Relaxed structures: Ta2MoSi2

In Ta2MoSi2, one Si atom in 12 was replaced by Al or Ge. All runs used one cell of 30 atoms, in which the atoms and the lattice relaxed.

Al substituting for Si in Ta2MoSi2 (P4/mbm), 1 in 12, relaxed in r2SCAN:
{"group": "Amm2", "cell": {"a": 10.614, "b": 9.297, "c": 9.283}, "sites": [["Al", "2a", 0, 0, 0.8677], ["Mo", "4d", 0, 0.2457, 0.2497], ["Mo", "8f", 0.334, 0.2494, 0.7501], ["Si", "2a", 0, 0, 0.1285], ["Si", "4c", 0.3324, 0, 0.8705], ["Si", "4c", 0.3329, 0, 0.1306], ["Si", "4d", 0, 0.1307, 0.5018], ["Si", "8f", 0.3347, 0.1297, 0.4992], ["Ta", "2b", 0.5, 0, 0.3301], ["Ta", "2b", 0.5, 0, 0.6698], ["Ta", "4c", 0.1658, 0, 0.3312], ["Ta", "4c", 0.17, 0, 0.6657], ["Ta", "4e", 0.5, 0.1684, 0.0003], ["Ta", "8f", 0.1687, 0.1712, 0.0018]]}

Al substituting for Si in Ta2MoSi2 (P4/mbm), 1 in 12, relaxed in PBEsol:
{"group": "Amm2", "cell": {"a": 10.56, "b": 9.27, "c": 9.254}, "sites": [["Al", "2a", 0, 0, 0.8674], ["Mo", "4d", 0, 0.2458, 0.2497], ["Mo", "8f", 0.334, 0.2494, 0.75], ["Si", "2a", 0, 0, 0.1289], ["Si", "4c", 0.3323, 0, 0.8699], ["Si", "4c", 0.3329, 0, 0.1312], ["Si", "4d", 0, 0.1313, 0.5017], ["Si", "8f", 0.3348, 0.1303, 0.4992], ["Ta", "2b", 0.5, 0, 0.3303], ["Ta", "2b", 0.5, 0, 0.6696], ["Ta", "4c", 0.1658, 0, 0.3314], ["Ta", "4c", 0.1698, 0, 0.6653], ["Ta", "4e", 0.5, 0.1681, 0.0003], ["Ta", "8f", 0.1688, 0.171, 0.002]]}

Al substituting for Si in Ta2MoSi2 (P4/mbm), 1 in 12, relaxed in HSE06:
{"group": "Amm2", "cell": {"a": 10.651, "b": 9.261, "c": 9.243}, "sites": [["Al", "2a", 0, 0, 0.8664], ["Mo", "4d", 0, 0.2451, 0.25], ["Mo", "8f", 0.334, 0.2491, 0.7499], ["Si", "2a", 0, 0, 0.1285], ["Si", "4c", 0.3325, 0, 0.1317], ["Si", "4c", 0.3329, 0, 0.87], ["Si", "4d", 0, 0.1316, 0.5025], ["Si", "8f", 0.3347, 0.1305, 0.4989], ["Ta", "2b", 0.5, 0, 0.3302], ["Ta", "2b", 0.5, 0, 0.6693], ["Ta", "4c", 0.1649, 0, 0.3316], ["Ta", "4c", 0.1707, 0, 0.6655], ["Ta", "4e", 0.5, 0.1681, 0.0009], ["Ta", "8f", 0.1687, 0.1708, 0.0014]]}

Ge substituting for Si in Ta2MoSi2 (P4/mbm), 1 in 12, relaxed in r2SCAN:
{"group": "Amm2", "cell": {"a": 10.632, "b": 9.279, "c": 9.279}, "sites": [["Ge", "2a", 0, 0, 0.8677], ["Mo", "4d", 0, 0.2473, 0.249], ["Mo", "8f", 0.3333, 0.2498, 0.75], ["Si", "2a", 0, 0, 0.1327], ["Si", "4c", 0.333, 0, 0.8697], ["Si", "4c", 0.3338, 0, 0.1305], ["Si", "4d", 0, 0.1309, 0.5002], ["Si", "8f", 0.3347, 0.1302, 0.4994], ["Ta", "2b", 0.5, 0, 0.3303], ["Ta", "2b", 0.5, 0, 0.6691], ["Ta", "4c", 0.1673, 0, 0.332], ["Ta", "4c", 0.1691, 0, 0.6651], ["Ta", "4e", 0.5, 0.1682, 0], ["Ta", "8f", 0.1688, 0.1698, 0.0023]]}

Ge substituting for Si in Ta2MoSi2 (P4/mbm), 1 in 12, relaxed in PBEsol:
{"group": "Amm2", "cell": {"a": 10.579, "b": 9.25, "c": 9.25}, "sites": [["Ge", "2a", 0, 0, 0.8672], ["Mo", "4d", 0, 0.2474, 0.2491], ["Mo", "8f", 0.3334, 0.2498, 0.75], ["Si", "2a", 0, 0, 0.1331], ["Si", "4c", 0.333, 0, 0.8692], ["Si", "4c", 0.3337, 0, 0.131], ["Si", "4d", 0, 0.1314, 0.5002], ["Si", "8f", 0.3347, 0.1307, 0.4995], ["Ta", "2b", 0.5, 0, 0.3306], ["Ta", "2b", 0.5, 0, 0.669], ["Ta", "4c", 0.1673, 0, 0.3321], ["Ta", "4c", 0.169, 0, 0.6651], ["Ta", "4e", 0.5, 0.168, 0], ["Ta", "8f", 0.1687, 0.1696, 0.0022]]}

Ge substituting for Si in Ta2MoSi2 (P4/mbm), 1 in 12, relaxed in HSE06:
{"group": "Amm2", "cell": {"a": 10.661, "b": 9.244, "c": 9.242}, "sites": [["Ge", "2a", 0, 0, 0.8671], ["Mo", "4d", 0, 0.2473, 0.249], ["Mo", "8f", 0.333, 0.2498, 0.75], ["Si", "2a", 0, 0, 0.1333], ["Si", "4c", 0.3331, 0, 0.869], ["Si", "4c", 0.3338, 0, 0.1313], ["Si", "4d", 0, 0.1318, 0.5003], ["Si", "8f", 0.3347, 0.1309, 0.4994], ["Ta", "2b", 0.5, 0, 0.3306], ["Ta", "2b", 0.5, 0, 0.6688], ["Ta", "4c", 0.1673, 0, 0.3324], ["Ta", "4c", 0.1691, 0, 0.6647], ["Ta", "4e", 0.5, 0.1679, 0], ["Ta", "8f", 0.1688, 0.1693, 0.0023]]}
